Relaxed structures: Cd

Films of Cd with (001) faces were cut to different thicknesses. Each has the bulk's composition, and bare surfaces. The in-plane lattice was held at the bulk's, and all atoms relaxed.

Cd (Fm-3m), relaxed in revPBE+D3(BJ) (CP2K):
{"group": "Fm-3m", "cell": {"a": 4.391}, "sites": [["Cd", "4a", 0, 0, 0]]}

The (001) surface of Cd (Fm-3m), 6.8 Å film, relaxed in PBE (Quantum ESPRESSO):
3
Lattice="3.1905 0 0 0 3.1905 0 0 0 17.5129" pbc="T T F"
Cd 1.595 1.595 6.479
Cd 0 0 8.756
Cd 1.595 1.595 11.034

The (001) surface of Cd (Fm-3m), 6.8 Å film, relaxed in revPBE+D3(BJ) (CP2K):
3
Lattice="3.1049 0 0 0 3.1049 0 0 0 17.5129" pbc="T T F"
Cd 1.552 1.552 6.402
Cd 0 0 8.756
Cd 1.552 1.552 11.111

The (001) surface of Cd (Fm-3m), 9.0 Å film, relaxed in PBE (Quantum ESPRESSO) (doubtful):
4
Lattice="3.1905 0 0 0 3.1905 0 0 0 19.7694" pbc="T T F"
Cd 1.595 1.595 6.368
Cd 0 0 8.74
Cd 1.595 1.595 11.029
Cd 0 0 13.402

The (001) surface of Cd (Fm-3m), 9.0 Å film, relaxed in revPBE+D3(BJ) (CP2K):
4
Lattice="3.1049 0 0 0 3.1049 0 0 0 19.7694" pbc="T T F"
Cd 1.552 1.552 6.423
Cd 0 0 8.779
Cd 1.552 1.552 10.99
Cd 0 0 13.347

The (001) surface of Cd (Fm-3m), 11.3 Å film, relaxed in PBE (Quantum ESPRESSO):
5
Lattice="3.1905 0 0 0 3.1905 0 0 0 22.0259" pbc="T T F"
Cd 1.595 1.595 6.35
Cd 0 0 8.769
Cd 1.595 1.595 11.013
Cd 0 0 13.257
Cd 1.595 1.595 15.676

The (001) surface of Cd (Fm-3m), 11.3 Å film, relaxed in revPBE+D3(BJ) (CP2K):
5
Lattice="3.1049 0 0 0 3.1049 0 0 0 22.0259" pbc="T T F"
Cd 1.552 1.552 6.412
Cd 0 0 8.816
Cd 1.552 1.552 11.013
Cd 0 0 13.21
Cd 1.552 1.552 15.614

The (001) surface of Cd (Fm-3m), 13.5 Å film, relaxed in PBE (Quantum ESPRESSO):
6
Lattice="3.1905 0 0 0 3.1905 0 0 0 24.2824" pbc="T T F"
Cd 1.595 1.595 6.429
Cd 0 0 8.788
Cd 1.595 1.595 11.019
Cd 0 0 13.263
Cd 1.595 1.595 15.495
Cd 0 0 17.853

The (001) surface of Cd (Fm-3m), 13.5 Å film, relaxed in revPBE+D3(BJ) (CP2K):
6
Lattice="3.1049 0 0 0 3.1049 0 0 0 24.2824" pbc="T T F"
Cd 1.552 1.552 6.466
Cd 0 0 8.844
Cd 1.552 1.552 11.051
Cd 0 0 13.232
Cd 1.552 1.552 15.438
Cd 0 0 17.816
